Crystal record: Y3Fe3Ge2Si (P63/mmc)

The starting structure is that of CaAlSi (P63/mmc), with Al replaced by Fe, the Si on one of its sites replaced by Ge, and Ca replaced by Y.

VASP relaxed the atoms and the lattice in PBE, with PBE PAW potentials (Si, Fe_pv, Ge_d, Y_sv), a 520 eV cutoff, Gaussian smearing of 0.1 eV and 8×8×1 k-points along the computed cell's own vectors. The spins are collinear and spin–orbit coupling is left out, so no moment has an orbital part. An atom's moment is the part within a sphere round it, so the atoms' moments needn't add up to the cell's. In a test, such moments on V to Ni lay typically 0.2 to 0.4 μB from measured ordered moments. In a test, a search of spin orders like the one below ended with antiparallel spins for three in four known antiferromagnets, and with parallel ones for seven in eight ferromagnets.

Computing times, on virtual CPUs of a shared Intel Xeon server
Method | k-points | Work | Runs | Total CPU time
PBE (VASP) | 8×8×1 | 1 cell of 18 atoms, relaxed | 9 | 8.1 h
A total includes any relaxation, mostly from another method's geometry, and further runs for band edges, spin states, other properties or references, whose cells and meshes can differ.

The PBE formation energy is against the pure elements, each relaxed by the same method, and has no fitted corrections. In a test on known compounds, such values lay typically 0.05 eV per atom from measured enthalpies, and over 0.18 in one case of ten. It doesn't show whether the crystal is stable against other compounds.

The crystal is hexagonal (P63/mmc). Its 18-atom cell in JSON:
{"lattice_angstrom": [[4.1488, 0.0, 0.0], [-2.0744, 3.5929, 0.0], [0.0, 0.0, 22.6567]], "species": ["Si", "Si", "Fe", "Fe", "Fe", "Fe", "Fe", "Fe", "Ge", "Ge", "Ge", "Ge", "Y", "Y", "Y", "Y", "Y", "Y"], "fractional": [[0.6667, 0.3333, 0.25], [0.3333, 0.6667, 0.75], [0.6667, 0.3333, 0.9161], [0.6667, 0.3333, 0.75], [0.6667, 0.3333, 0.5839], [0.3333, 0.6667, 0.4161], [0.3333, 0.6667, 0.25], [0.3333, 0.6667, 0.0839], [0.6667, 0.3333, 0.081], [0.6667, 0.3333, 0.419], [0.3333, 0.6667, 0.581], [0.3333, 0.6667, 0.919], [0.0, 0.0, 0.832], [0.0, 0.0, 0.332], [0.0, 0.0, 0.668], [0.0, 0.0, 0.5], [0.0, 0.0, 0.168], [0.0, 0.0, 0.0]]}

Spin moments in μB, in the same order of atoms:
PBE: 0.02 −0.02 1.98 1.54 1.98 −1.98 −1.54 −1.98 0.03 0.03 −0.03 −0.03 −0.10 0.10 −0.10 0.00 0.10 0.00

Property | Method and value
Net spin moment of the 18-atom cell | PBE gives 0.00 μB
Formation energy | PBE gives −0.443 eV/atom
Volume | PBE gives 18.76 Å³ per atom

In PBE the state given has antiparallel spins that cancel, and no gap or one of under 0.1 eV. Its spins started with sizes of 3 μB on Fe. The crystal was first relaxed from a start with parallel spins, and two other patterns of signs were then tried at that geometry. The lower lay 48 meV per atom of Fe below the first state, so it was relaxed in its turn and is the one given. The first had parallel spins, with a net moment of 10.44 μB for this cell. An order that wasn't tried may lie lower. The relaxation kept the symmetry of the atoms and their starting spins. Any distortions of under 0.02 Å were then averaged out.